Relaxed structures from a DFT study of F on Si's site in MoSi2 (P6222)

They can include metastable forms and reference structures, such as a clean host or a free molecule. Learned potentials proposed many of the starting structures, and made any amorphous part.

A periodic cell (FMo24Si47, charge -3), relaxed in r2SCAN:
72
Lattice="0 -7.9397 -6.5772 0 -7.9397 6.5772 -9.1679 0 -6.5772" pbc="T T T"
Si -8.077 -8.558 -10.971
Mo -8.013 -9.91 -8.787
Si -5.712 -8.598 -8.75
Si -8.057 -7.298 -8.759
Mo -5.718 -5.939 -8.738
Si -7.987 -4.611 -8.746
Mo -4.598 -11.905 -6.575
Mo -9.162 -11.81 -6.559
Si -6.872 -10.589 -6.563
Si -4.584 -9.226 -6.557
Mo -6.878 -7.938 -6.564
Si -9.165 -6.654 -6.573
Si -4.561 -6.629 -6.568
Si -6.881 -5.26 -6.569
Mo -4.577 -3.957 -6.563
Si -6.933 -13.18 -6.531
Mo -2.367 -7.987 -6.539
Si -6.857 -2.661 -6.545
Si -1.052 -7.23 -4.527
Si -5.748 -12.55 -4.365
Si -3.443 -11.251 -4.365
Si -8.009 -11.243 -4.359
Mo -5.736 -9.906 -4.367
Mo -1.155 -9.948 -4.356
Si -8.045 -8.591 -4.387
Si -3.447 -8.579 -4.351
Si -5.721 -7.279 -4.372
Mo -8.017 -5.939 -4.415
Mo -3.461 -5.937 -4.368
Si -5.737 -4.612 -4.372
Si -1.124 -4.638 -4.392
Si -8.009 -3.32 -4.363
Si -3.419 -3.314 -4.376
Mo -5.718 -1.985 -4.373
Si -5.701 -15.226 -4.332
Mo -7.987 -13.851 -4.285
Mo -1.204 -13.861 -2.306
Si -3.454 -15.214 -2.183
Si -3.405 -12.563 -2.15
Si -1.183 -11.258 -2.178
Si -5.747 -11.247 -2.176
Mo -8.012 -9.905 -2.156
Mo -3.456 -9.909 -2.177
Si -5.744 -8.577 -2.156
Si -1.127 -8.556 -2.225
Si -8.114 -7.253 -2.239
Si -3.472 -7.278 -2.184
Mo -5.774 -5.969 -2.167
Mo -1.163 -5.958 -2.178
Si -8.049 -4.647 -2.156
Si -3.412 -4.607 -2.182
Si -5.784 -3.324 -2.177
Si -1.183 -3.317 -2.182
Mo -3.456 -1.99 -2.184
F -8.612 -6.997 -0.421
Si -2.153 -13.3 0.016
Si -2.28 -10.619 0.016
Si -0.021 -9.266 -0.008
Si -4.573 -9.243 0.017
Mo -2.291 -7.945 0.013
Si -4.586 -6.643 0.018
Si -2.304 -5.271 0.007
Mo -0.01 -3.972 0.01
Si -2.31 -2.671 0.014
Si -0.053 -1.362 0.031
Mo -6.818 -7.958 0.103
Mo -1.158 -9.902 2.237
Si -3.451 -8.584 2.215
Si -1.134 -7.303 2.196
Mo -3.472 -5.937 2.179
Si -1.196 -4.603 2.189
Si -1.111 -8.547 4.446

A periodic cell (FMo24Si47, charge -5), relaxed in r2SCAN:
72
Lattice="0 -7.9397 -6.5772 0 -7.9397 6.5772 -9.1679 0 -6.5772" pbc="T T T"
Si -8.03 -8.558 -11.002
Mo -8.013 -9.919 -8.796
Si -5.707 -8.593 -8.769
Si -8.061 -7.315 -8.763
Mo -5.723 -5.949 -8.75
Si -7.995 -4.617 -8.755
Si -6.98 -13.273 -6.572
Mo -4.599 -11.908 -6.567
Si -6.877 -10.62 -6.574
Si -4.597 -9.241 -6.574
Mo -6.885 -7.952 -6.57
Si -9.163 -6.651 -6.573
Si -4.577 -6.641 -6.577
Si -6.886 -5.271 -6.574
Si -6.857 -2.67 -6.572
Mo -2.438 -8.001 -6.529
Si -5.733 -15.211 -4.383
Si -5.771 -12.567 -4.39
Si -8.02 -11.255 -4.371
Si -3.435 -11.263 -4.386
Mo -5.753 -9.92 -4.37
Mo -1.13 -9.942 -4.398
Si -3.465 -8.593 -4.366
Si -5.725 -7.287 -4.382
Si -1.097 -7.269 -4.438
Mo -8.002 -5.965 -4.402
Mo -3.464 -5.946 -4.378
Si -1.134 -4.661 -4.401
Si -5.741 -4.618 -4.375
Si -8.002 -3.325 -4.382
Si -3.411 -3.333 -4.38
Mo -5.718 -2.002 -4.368
Mo -8.023 -13.864 -4.268
Si -8.048 -8.575 -4.341
Mo -1.166 -13.863 -2.306
Si -3.455 -15.212 -2.181
Si -3.407 -12.568 -2.178
Si -5.759 -11.259 -2.188
Si -1.169 -11.257 -2.199
Mo -8.054 -9.942 -2.174
Mo -3.438 -9.922 -2.203
Si -5.705 -8.592 -2.195
Si -1.122 -8.584 -2.216
Si -3.464 -7.29 -2.185
Mo -5.715 -5.953 -2.19
Mo -1.178 -5.964 -2.168
Si -8.04 -4.666 -2.168
Si -3.43 -4.624 -2.189
Si -5.781 -3.331 -2.188
Si -1.177 -3.324 -2.189
Mo -3.458 -2.001 -2.203
Si -8.1 -7.269 -2.105
F -0.023 -14.995 -0.018
Si -2.206 -13.274 -0.001
Mo -4.573 -11.91 0.006
Mo -0.001 -11.822 0.01
Si -2.283 -10.62 0.002
Si -0.008 -9.278 0.005
Si -4.589 -9.245 0.001
Mo -6.732 -8.005 -0.024
Mo -2.283 -7.957 0.008
Si -4.581 -6.646 0.009
Si -2.306 -5.266 0.002
Mo -0.008 -3.987 0.01
Si -2.294 -2.665 -0.004
Si -0.004 -1.211 0.004
Mo -1.168 -9.914 2.221
Si -3.464 -8.589 2.2
Si -1.124 -7.312 2.19
Mo -3.459 -5.943 2.174
Si -1.184 -4.612 2.189
Si -1.143 -8.565 4.426

A periodic cell (FMo24Si47, charge -4, atomic moments summing to 0.9 μB), relaxed in r2SCAN:
72
Lattice="0 -7.9397 -6.5772 0 -7.9397 6.5772 -9.1679 0 -6.5772" pbc="T T T"
Si -8.057 -8.552 -10.993
Mo -8.014 -9.908 -8.791
Si -5.707 -8.592 -8.756
Si -8.057 -7.301 -8.762
Mo -5.719 -5.942 -8.741
Si -7.993 -4.609 -8.749
F -8.682 -14.885 -6.958
Mo -4.595 -11.898 -6.568
Mo -9.161 -11.805 -6.56
Si -6.87 -10.591 -6.566
Si -4.585 -9.225 -6.558
Mo -6.879 -7.938 -6.564
Si -9.163 -6.651 -6.571
Si -4.567 -6.629 -6.566
Si -6.884 -5.259 -6.566
Mo -4.576 -3.961 -6.564
Si -6.847 -2.659 -6.554
Si -6.946 -13.199 -6.541
Mo -2.375 -7.983 -6.535
Si -1.056 -7.234 -4.519
Si -5.71 -15.216 -4.35
Si -5.754 -12.551 -4.372
Si -3.439 -11.251 -4.368
Si -8.01 -11.242 -4.363
Mo -5.741 -9.904 -4.365
Mo -1.147 -9.946 -4.369
Si -8.047 -8.581 -4.368
Si -3.449 -8.577 -4.352
Si -5.726 -7.28 -4.364
Mo -8.014 -5.95 -4.402
Mo -3.463 -5.938 -4.368
Si -5.737 -4.615 -4.365
Si -1.125 -4.637 -4.391
Si -8.002 -3.32 -4.369
Si -3.416 -3.319 -4.374
Mo -5.706 -2.003 -4.353
Mo -8 -13.841 -4.276
Mo -1.207 -13.861 -2.31
Si -3.456 -15.21 -2.184
Si -3.405 -12.56 -2.157
Si -1.179 -11.255 -2.185
Si -5.753 -11.249 -2.18
Mo -8.038 -9.918 -2.169
Mo -3.449 -9.912 -2.186
Si -5.735 -8.584 -2.16
Si -1.123 -8.56 -2.229
Si -8.133 -7.259 -2.165
Si -3.47 -7.281 -2.178
Mo -5.759 -5.961 -2.162
Mo -1.168 -5.959 -2.175
Si -8.047 -4.643 -2.16
Si -3.418 -4.612 -2.178
Si -5.783 -3.325 -2.176
Si -1.178 -3.315 -2.184
Mo -3.45 -1.988 -2.18
Si -2.162 -13.293 0.016
Si -2.279 -10.617 0.009
Si -0.017 -9.266 -0.003
Si -4.574 -9.25 0.019
Mo -2.28 -7.948 0.01
Si -4.582 -6.651 0.022
Si -2.304 -5.268 0.005
Mo -0.01 -3.974 0.016
Si -2.303 -2.67 0.011
Si -0.042 -1.328 0.022
Mo -6.746 -8.013 0.061
Mo -1.164 -9.905 2.229
Si -3.45 -8.587 2.212
Si -1.133 -7.304 2.195
Mo -3.467 -5.933 2.177
Si -1.195 -4.603 2.189
Si -1.124 -8.552 4.439

A periodic cell (FMo24Si47, charge -3), relaxed in r2SCAN:
72
Lattice="0 -7.9397 -6.5772 0 -7.9397 6.5772 -9.1679 0 -6.5772" pbc="T T T"
Si -8.043 -8.552 -11.016
Mo -8.006 -9.924 -8.817
Si -5.698 -8.595 -8.787
Si -8.036 -7.315 -8.767
Mo -5.695 -5.949 -8.754
Si -7.965 -4.62 -8.759
Si -7.004 -13.3 -6.59
Mo -4.582 -11.901 -6.58
Mo -9.163 -11.819 -6.577
Si -6.866 -10.626 -6.586
Si -9.146 -9.276 -6.562
Si -4.593 -9.248 -6.588
Mo -6.861 -7.955 -6.579
Mo -2.304 -7.935 -6.649
Si -9.142 -6.661 -6.572
Si -4.544 -6.654 -6.589
Si -6.863 -5.278 -6.577
Mo -9.149 -3.979 -6.568
Si -6.826 -2.681 -6.582
Si -9.113 -1.349 -6.59
Si -5.713 -15.218 -4.386
Si -5.757 -12.569 -4.414
Si -7.996 -11.259 -4.387
Si -3.422 -11.252 -4.395
Mo -5.717 -9.911 -4.385
Mo -1.147 -9.908 -4.42
Si -3.415 -8.59 -4.409
Si -5.694 -7.283 -4.383
Mo -7.99 -5.965 -4.399
Mo -3.385 -5.97 -4.402
Si -1.107 -4.662 -4.414
Si -5.732 -4.614 -4.384
Si -7.976 -3.326 -4.39
Si -3.387 -3.332 -4.389
Mo -5.701 -1.995 -4.381
Mo -7.986 -13.873 -4.272
Si -8.02 -8.566 -4.337
Si -1.08 -7.267 -4.316
Mo -1.172 -13.855 -2.302
Si -3.46 -15.223 -2.233
Si -3.409 -12.555 -2.207
Si -5.735 -11.261 -2.206
Si -1.161 -11.253 -2.207
Mo -8.013 -9.958 -2.196
Mo -3.425 -9.917 -2.207
Si -5.698 -8.589 -2.209
Si -1.109 -8.607 -2.177
Si -3.441 -7.288 -2.193
Mo -5.695 -5.949 -2.206
Mo -1.15 -5.945 -2.154
Si -8.039 -4.653 -2.177
Si -3.412 -4.623 -2.196
Si -5.757 -3.33 -2.194
Si -1.153 -3.328 -2.204
Mo -3.436 -1.988 -2.195
Si -8.104 -7.246 -2.059
Si -2.232 -13.19 -0.042
Mo -4.555 -11.907 0.012
Si -2.268 -10.595 -0.005
Si -4.583 -9.24 -0.011
Mo -6.771 -7.998 -0.021
Mo -2.271 -7.951 0.006
Si -4.577 -6.641 -0.005
Si -2.291 -5.255 -0.001
Si -2.276 -2.662 -0.024
F -0.431 -14.951 0.243
Mo -1.146 -9.914 2.214
Si -3.442 -8.599 2.182
Si -1.107 -7.303 2.183
Mo -3.446 -5.94 2.156
Si -1.17 -4.612 2.176
Si -1.076 -8.574 4.395

A periodic cell (FMo24Si47, charge -5), relaxed in r2SCAN:
72
Lattice="0 -7.9397 -6.5772 0 -7.9397 6.5772 -9.1679 0 -6.5772" pbc="T T T"
Si -8.026 -8.546 -11.007
Mo -8.027 -9.905 -8.81
Si -5.723 -8.576 -8.784
Si -8.079 -7.298 -8.777
Mo -5.74 -5.932 -8.768
Si -8.013 -4.6 -8.768
F -9.156 -15.165 -6.607
Si -6.991 -13.27 -6.584
Mo -4.612 -11.893 -6.576
Si -6.892 -10.61 -6.588
Si -4.62 -9.228 -6.587
Mo -6.902 -7.937 -6.585
Si -4.598 -6.624 -6.593
Si -6.899 -5.252 -6.591
Si -6.872 -2.647 -6.586
Mo -2.472 -7.979 -6.55
Si -1.122 -7.249 -4.455
Si -5.739 -15.193 -4.401
Si -5.788 -12.55 -4.405
Si -8.04 -11.241 -4.385
Si -3.442 -11.248 -4.401
Mo -5.771 -9.906 -4.381
Mo -1.137 -9.921 -4.425
Si -8.062 -8.567 -4.361
Si -3.485 -8.576 -4.382
Si -5.741 -7.272 -4.398
Mo -8.014 -5.949 -4.415
Mo -3.483 -5.929 -4.395
Si -5.753 -4.601 -4.392
Si -1.149 -4.648 -4.415
Si -8.013 -3.309 -4.401
Si -3.425 -3.319 -4.397
Mo -5.726 -1.986 -4.384
Mo -8.043 -13.846 -4.281
Mo -1.173 -13.851 -2.314
Si -3.476 -15.196 -2.196
Si -3.416 -12.552 -2.191
Si -5.777 -11.244 -2.201
Si -1.175 -11.242 -2.215
Mo -8.073 -9.922 -2.179
Mo -3.445 -9.908 -2.222
Si -5.711 -8.578 -2.208
Si -1.136 -8.57 -2.236
Si -8.096 -7.257 -2.151
Si -3.474 -7.272 -2.2
Mo -1.196 -5.95 -2.182
Mo -5.723 -5.935 -2.206
Si -8.051 -4.655 -2.179
Si -3.445 -4.608 -2.204
Si -5.791 -3.314 -2.203
Si -1.193 -3.309 -2.2
Mo -3.475 -1.987 -2.217
Si -2.215 -13.269 -0.016
Mo -4.584 -11.894 -0.012
Mo -0.013 -11.82 -0.005
Si -2.293 -10.61 -0.014
Si -0.022 -9.261 -0.013
Si -4.589 -9.229 -0.014
Mo -6.715 -7.984 -0.039
Mo -2.29 -7.943 -0.007
Si -4.586 -6.629 -0.005
Si -0.008 -6.631 -0.01
Si -2.318 -5.249 -0.011
Mo -0.023 -3.98 -0.003
Si -2.307 -2.645 -0.02
Si -0.023 -1.151 -0.01
Mo -1.181 -9.901 2.205
Si -3.474 -8.572 2.185
Si -1.135 -7.297 2.176
Mo -3.468 -5.928 2.163
Si -1.194 -4.597 2.177
Si -1.168 -8.553 4.405

A periodic cell (FMo24Si47, charge -5), relaxed in r2SCAN:
72
Lattice="0 -7.9397 -6.5772 0 -7.9397 6.5772 -9.1679 0 -6.5772" pbc="T T T"
Si -8.038 -8.521 -11.027
Mo -8.021 -9.883 -8.819
Si -5.715 -8.555 -8.792
Si -8.068 -7.276 -8.784
Mo -5.73 -5.915 -8.766
Si -8.004 -4.577 -8.775
F -8.996 -14.841 -6.709
Si -6.973 -13.213 -6.587
Mo -4.606 -11.869 -6.586
Si -6.882 -10.575 -6.594
Si -4.597 -9.204 -6.592
Mo -2.415 -7.96 -6.556
Mo -6.89 -7.916 -6.59
Si -4.582 -6.606 -6.596
Si -6.895 -5.232 -6.594
Si -6.859 -2.634 -6.596
Si -1.088 -7.223 -4.503
Si -5.75 -15.172 -4.41
Si -5.775 -12.53 -4.405
Si -8.023 -11.215 -4.392
Si -3.443 -11.227 -4.403
Mo -5.756 -9.881 -4.391
Mo -1.144 -9.913 -4.412
Si -3.465 -8.551 -4.385
Si -8.055 -8.539 -4.364
Si -5.734 -7.249 -4.398
Mo -8.014 -5.927 -4.422
Mo -3.471 -5.91 -4.402
Si -5.75 -4.582 -4.394
Si -1.139 -4.615 -4.417
Si -8.009 -3.289 -4.402
Si -3.42 -3.295 -4.402
Mo -5.724 -1.967 -4.384
Mo -8.027 -13.817 -4.283
Mo -1.187 -13.833 -2.325
Si -3.466 -15.178 -2.208
Si -3.416 -12.532 -2.193
Si -5.766 -11.222 -2.21
Si -1.178 -11.222 -2.217
Mo -8.064 -9.909 -2.202
Mo -3.446 -9.886 -2.223
Si -5.713 -8.558 -2.216
Si -1.129 -8.541 -2.247
Si -3.471 -7.251 -2.205
Mo -5.728 -5.916 -2.207
Mo -1.186 -5.93 -2.192
Si -8.048 -4.623 -2.192
Si -3.44 -4.589 -2.209
Si -5.787 -3.29 -2.208
Si -1.186 -3.287 -2.211
Mo -3.463 -1.962 -2.219
Si -8.128 -7.235 -2.11
Mo -6.733 -7.985 -0.053
Si -2.201 -13.239 -0.014
Mo -4.582 -11.872 -0.013
Mo -0.005 -11.778 -0.011
Si -2.289 -10.581 -0.02
Si -4.596 -9.213 -0.018
Si -0.017 -9.24 -0.019
Mo -2.288 -7.921 -0.014
Si -4.591 -6.617 -0.011
Si -0.003 -6.618 -0.017
Si -2.314 -5.232 -0.02
Mo -0.018 -3.947 -0.009
Si -2.306 -2.635 -0.023
Si -0.026 -1.22 -0.013
Mo -1.178 -9.877 2.202
Si -3.473 -8.553 2.178
Si -1.135 -7.277 2.17
Mo -3.471 -5.905 2.152
Si -1.196 -4.577 2.168
Si -1.141 -8.526 4.408

A periodic cell (FMo54Si107, charge -3), relaxed in r2SCAN:
162
Lattice="0 0 13.1544 13.7519 0 0 6.876 11.9095 0" pbc="T T T"
Mo 6.874 -0.001 0.001
Si 4.585 1.296 0.021
Si 2.256 2.701 0.043
Si 6.882 2.663 0.006
Mo 4.587 3.965 0.002
Mo 13.769 4.062 0.003
Si 6.886 5.258 0.001
Si 16.045 5.282 0.006
Si 4.586 6.632 0.004
Si 9.175 6.633 0.006
Si 13.748 6.605 0.003
Mo 6.873 7.922 0.002
Mo 11.46 7.938 0
Mo 16.04 7.934 0.005
Si 9.175 9.244 0.023
Si 13.756 9.231 0.003
Si 18.312 9.228 0.007
Si 6.824 10.528 0.021
Si 11.48 10.601 0.008
Si 16.054 10.614 0.006
Mo 18.262 11.847 0.01
Mo 9.232 11.888 0.092
Si 12.702 0.698 2.033
Si 3.475 0.645 2.237
Si 8.055 0.65 2.184
Mo 5.742 1.982 2.2
Mo 10.304 1.989 2.187
Si 3.428 3.325 2.207
Si 8.019 3.315 2.193
Si 12.637 3.286 2.162
Si 5.755 4.618 2.196
Si 10.355 4.606 2.183
Si 14.927 4.621 2.201
Mo 3.45 5.963 2.201
Mo 8.024 5.953 2.196
Mo 12.597 5.963 2.219
Si 5.714 7.283 2.202
Si 10.302 7.286 2.199
Si 14.872 7.286 2.194
Si 8.04 8.593 2.2
Si 12.623 8.587 2.2
Si 17.208 8.585 2.199
Mo 5.734 9.882 2.215
Mo 10.332 9.919 2.204
Mo 14.894 9.919 2.196
Si 7.961 11.282 2.176
Si 12.602 11.257 2.204
Si 17.185 11.263 2.204
Mo 1.196 2.015 2.285
Si 19.499 11.292 4.333
Si 1.117 0.637 4.388
Si 5.713 0.651 4.397
Si 10.298 0.657 4.375
Mo 3.465 1.993 4.411
Mo 8.017 1.982 4.392
Mo 12.594 1.978 4.388
Si 5.753 3.32 4.394
Si 10.335 3.318 4.375
Si 14.935 3.323 4.389
Si 3.424 4.625 4.393
Si 8.003 4.62 4.384
Si 12.581 4.602 4.371
Mo 5.733 5.954 4.392
Mo 10.307 5.954 4.388
Mo 14.905 5.962 4.392
Si 8.042 7.289 4.389
Si 12.626 7.29 4.391
Si 17.21 7.292 4.393
Si 5.709 8.589 4.395
Si 10.292 8.587 4.391
Si 14.88 8.589 4.388
Mo 8.026 9.922 4.385
Mo 12.611 9.925 4.399
Mo 17.186 9.924 4.385
Si 10.336 11.254 4.393
Si 14.917 11.261 4.386
Mo 6.87 0.001 6.588
Si 4.583 1.297 6.59
Si 9.162 1.294 6.571
Si 13.746 1.294 6.568
Si 2.292 2.679 6.573
Si 6.874 2.67 6.585
Si 11.455 2.672 6.564
Mo 4.589 3.979 6.591
Mo 9.16 3.981 6.569
Mo 13.749 3.979 6.573
Si 6.877 5.27 6.582
Si 11.458 5.272 6.571
Si 16.041 5.273 6.588
Si 4.586 6.64 6.584
Si 9.166 6.638 6.579
Si 13.75 6.639 6.579
Mo 6.875 7.942 6.583
Mo 11.457 7.943 6.58
Mo 16.046 7.943 6.589
Si 9.165 9.244 6.581
Si 13.751 9.24 6.582
Si 18.335 9.248 6.583
Si 6.863 10.608 6.559
Si 11.459 10.61 6.585
Si 16.042 10.61 6.579
Mo 9.17 11.903 6.573
Mo 18.333 11.901 6.577
Mo 1.16 1.992 8.733
Mo 10.277 1.997 8.734
Si 12.552 3.336 8.744
Si 12.624 0.634 8.755
Si 3.442 0.651 8.783
Si 8.04 0.655 8.771
Mo 5.719 1.987 8.782
Si 3.416 3.319 8.773
Si 8.003 3.319 8.77
Si 5.747 4.623 8.778
Si 10.323 4.623 8.774
Si 14.915 4.607 8.783
Mo 3.444 5.952 8.77
Mo 8.017 5.959 8.775
Mo 12.598 5.965 8.766
Si 5.71 7.291 8.779
Si 10.29 7.292 8.772
Si 14.874 7.292 8.77
Si 8.036 8.594 8.779
Si 12.623 8.591 8.776
Si 17.212 8.588 8.775
Mo 5.735 9.925 8.783
Mo 10.31 9.926 8.778
Mo 14.89 9.927 8.767
Si 8.004 11.251 8.751
Si 12.581 11.262 8.781
Si 17.163 11.266 8.773
Mo 12.549 2.015 10.821
Si 1.057 0.676 10.9
Si 10.303 0.661 10.945
Mo 14.907 5.964 10.939
Mo 17.175 9.912 10.945
Si 5.697 0.647 10.972
Mo 3.404 1.967 10.983
Mo 8.01 1.986 10.963
Si 5.753 3.325 10.972
Si 10.347 3.311 10.98
Si 14.876 3.287 10.992
Si 3.395 4.605 10.97
Si 8.009 4.616 10.964
Si 12.583 4.611 10.957
Mo 5.729 5.953 10.967
Mo 10.304 5.965 10.96
Si 8.04 7.288 10.973
Si 12.627 7.284 10.97
Si 17.205 7.285 10.963
Si 5.703 8.599 10.972
Si 10.293 8.589 10.968
Si 14.878 8.587 10.96
Mo 8.031 9.933 10.981
Mo 12.599 9.922 10.965
Si 10.295 11.263 10.989
Si 14.918 11.261 10.967
Si 19.518 11.299 11.005
F 0.575 0.936 12.69
Si 9.188 1.307 13.141
Si 11.468 5.247 13.15
Si 11.608 2.573 13.151
Mo 9.172 3.965 13.151

A periodic cell (FMo54Si107, charge -5), relaxed in r2SCAN:
162
Lattice="0 0 13.1544 13.7519 0 0 6.876 11.9095 0" pbc="T T T"
Si 4.588 1.306 0.008
Si 2.205 2.594 0.001
Si 11.552 2.59 -0.001
Mo 4.582 3.963 0.007
Mo 13.751 4.041 -0.001
Si 16.04 5.248 -0.001
Si 9.169 6.635 0.002
Mo 6.875 7.908 0
Mo 11.463 7.931 0
Mo 16.041 7.931 -0.001
Si 9.171 9.253 0.002
Si 16.036 10.608 0
Si 6.873 10.746 -0.001
Mo 13.753 11.904 -0.001
Mo 18.165 11.857 0.034
Si 12.645 0.67 2.147
Si 8.038 0.649 2.184
Si 3.448 0.667 2.188
Mo 5.746 1.989 2.198
Mo 10.279 1.998 2.209
Si 3.401 3.309 2.18
Si 8.012 3.313 2.193
Si 12.625 3.261 2.161
Si 5.748 4.613 2.19
Si 10.347 4.605 2.189
Si 14.916 4.61 2.195
Mo 8.028 5.946 2.2
Mo 3.446 5.96 2.194
Mo 12.598 5.954 2.215
Si 5.719 7.288 2.189
Si 10.297 7.284 2.195
Si 14.876 7.28 2.186
Si 8.044 8.6 2.178
Si 12.623 8.579 2.197
Si 17.219 8.588 2.182
Mo 5.758 9.904 2.177
Mo 10.336 9.903 2.221
Mo 14.886 9.91 2.201
Si 8.029 11.283 2.163
Si 12.586 11.256 2.19
Si 17.152 11.255 2.201
Mo 14.911 2.013 2.31
Si 1.113 0.631 4.391
Si 10.293 0.649 4.38
Si 5.712 0.651 4.387
Mo 3.463 1.99 4.41
Mo 8.013 1.979 4.401
Mo 12.581 1.978 4.414
Si 5.749 3.318 4.386
Si 10.333 3.319 4.385
Si 14.936 3.324 4.394
Si 3.424 4.619 4.38
Si 8 4.617 4.383
Si 12.581 4.596 4.368
Mo 5.733 5.957 4.383
Mo 10.308 5.953 4.391
Mo 14.903 5.958 4.388
Si 8.045 7.292 4.378
Si 12.625 7.285 4.387
Si 17.211 7.29 4.381
Si 5.718 8.593 4.377
Si 10.291 8.585 4.385
Si 14.876 8.582 4.383
Mo 8.023 9.923 4.383
Mo 12.612 9.922 4.395
Mo 17.191 9.919 4.378
Si 10.34 11.265 4.377
Si 14.913 11.256 4.383
Si 19.499 11.269 4.352
Si 4.586 1.29 6.58
Si 9.165 1.29 6.572
Si 13.751 1.286 6.576
Si 2.295 2.671 6.575
Si 6.875 2.673 6.576
Si 11.456 2.671 6.577
Mo 4.588 3.978 6.582
Mo 9.162 3.978 6.572
Mo 13.751 3.975 6.576
Si 6.875 5.271 6.576
Si 11.46 5.268 6.571
Si 16.043 5.268 6.581
Si 4.586 6.638 6.575
Si 9.165 6.638 6.577
Si 13.752 6.633 6.576
Mo 6.876 7.939 6.577
Mo 11.457 7.939 6.577
Mo 16.046 7.939 6.577
Si 9.166 9.242 6.576
Si 13.752 9.236 6.576
Si 18.337 9.242 6.576
Si 6.875 10.608 6.575
Si 11.458 10.606 6.576
Si 16.045 10.606 6.575
Mo 9.172 11.893 6.574
Mo 13.752 11.902 6.577
Mo 18.331 11.893 6.579
Mo 1.17 1.978 8.737
Mo 10.287 1.99 8.741
Si 3.458 0.648 8.773
Si 12.637 0.631 8.761
Si 8.04 0.651 8.765
Mo 5.738 1.979 8.751
Si 3.418 3.318 8.768
Si 8.002 3.318 8.767
Si 12.567 3.323 8.759
Si 5.751 4.617 8.77
Si 10.328 4.618 8.773
Si 14.922 4.595 8.784
Mo 3.444 5.953 8.76
Mo 8.019 5.957 8.768
Mo 12.601 5.958 8.763
Si 5.707 7.291 8.775
Si 10.292 7.289 8.772
Si 14.879 7.285 8.766
Si 8.034 8.593 8.776
Si 12.627 8.582 8.77
Si 17.213 8.585 8.767
Mo 5.728 9.923 8.769
Mo 10.313 9.918 8.774
Mo 14.893 9.922 8.756
Si 8.005 11.268 8.799
Si 12.591 11.256 8.77
Si 17.164 11.265 8.774
Mo 12.593 2.011 10.845
Mo 3.472 1.998 10.942
Mo 14.906 5.955 10.936
Mo 17.169 9.905 10.932
Si 5.714 0.649 10.968
Si 1.106 0.668 11
Si 10.302 0.666 10.962
Mo 8.006 1.989 10.954
Si 5.739 3.313 10.959
Si 10.351 3.308 10.973
Si 14.879 3.26 10.992
Si 3.404 4.605 10.964
Si 8.003 4.613 10.962
Si 12.588 4.61 10.957
Mo 5.723 5.945 10.951
Mo 10.306 5.96 10.959
Si 8.033 7.288 10.964
Si 12.628 7.28 10.967
Si 17.206 7.284 10.957
Si 5.708 8.6 10.974
Si 10.285 8.587 10.971
Si 14.88 8.579 10.955
Mo 7.992 9.906 10.975
Mo 12.619 9.91 10.951
Si 10.353 11.254 10.951
Si 14.918 11.256 10.962
Si 19.476 11.284 10.99
F 13.773 0.676 13.146
Si 9.164 1.308 13.144
Mo 9.169 3.963 13.146
Si 18.332 9.251 13.149
Mo 9.342 11.856 13.115
Si 6.876 2.665 13.153
Si 11.463 5.247 13.153
Si 6.876 5.273 13.153
Si 4.583 6.634 13.15
Si 13.752 6.594 13.153
Si 13.752 9.229 13.153
Si 11.469 10.608 13.152

A periodic cell (FMo24Si47, charge -3), relaxed in r2SCAN:
72
Lattice="0 -7.9397 -6.5772 0 -7.9397 6.5772 -9.1679 0 -6.5772" pbc="T T T"
Si -8.044 -8.53 -10.997
Mo -8.002 -9.888 -8.782
Si -8.051 -7.283 -8.757
Si -5.712 -8.583 -8.747
Mo -5.727 -5.944 -8.743
Si -7.996 -4.613 -8.747
Si -6.978 -13.251 -6.561
Mo -4.593 -11.903 -6.552
Si -6.878 -10.597 -6.56
Si -9.158 -6.625 -6.551
Si -4.581 -6.627 -6.551
Mo -4.584 -3.963 -6.554
Si -6.853 -2.658 -6.557
Si -4.589 -9.232 -6.547
Mo -2.386 -7.987 -6.535
Mo -6.881 -7.919 -6.54
Si -6.886 -5.264 -6.545
Mo -9.163 -3.973 -6.542
Si -1.039 -7.226 -4.558
Si -5.702 -15.214 -4.354
Si -5.759 -12.558 -4.376
Si -3.431 -11.252 -4.366
Si -8.009 -11.25 -4.363
Mo -5.735 -9.909 -4.359
Mo -1.139 -9.941 -4.367
Si -8.07 -8.592 -4.384
Mo -3.453 -5.935 -4.369
Si -5.737 -4.606 -4.352
Si -1.121 -4.63 -4.397
Si -7.997 -3.292 -4.376
Si -3.415 -3.319 -4.363
Mo -8.009 -13.851 -4.311
Si -3.434 -8.574 -4.345
Si -5.707 -7.29 -4.35
Mo -8.036 -5.962 -4.313
Mo -5.697 -2 -4.339
Si -3.481 -15.209 -2.163
Mo -1.24 -13.837 -2.182
Si -5.762 -11.257 -2.174
Si -1.183 -11.21 -2.176
Mo -8.06 -9.914 -2.178
Mo -3.435 -9.916 -2.181
Si -1.115 -8.538 -2.234
Si -7.887 -7.363 -2.173
Si -3.445 -7.268 -2.169
Mo -5.717 -5.949 -2.164
Mo -1.151 -5.948 -2.175
Si -3.408 -4.616 -2.169
Si -7.991 -4.548 -2.179
Si -5.759 -3.307 -2.166
Si -1.174 -3.318 -2.18
Mo -3.45 -1.99 -2.171
Si -3.415 -12.551 -2.147
Si -5.649 -8.61 -2.142
F -8.943 -6.687 -0.898
Mo -0.011 -11.775 -0.006
Si -2.289 -10.601 0.02
Si -4.575 -9.25 0.045
Si -0.023 -9.248 -0.006
Mo -6.72 -8.027 0.046
Mo -2.274 -7.934 0.019
Si -4.569 -6.64 0.028
Si -2.292 -5.261 0.022
Si -2.289 -2.662 0.02
Si -0.016 -1.216 0.03
Si -2.221 -13.255 0.053
Mo -1.171 -9.904 2.222
Si -3.446 -8.582 2.222
Si -1.131 -7.292 2.238
Mo -3.437 -5.94 2.205
Si -1.174 -4.61 2.234
Si -1.181 -8.613 4.425
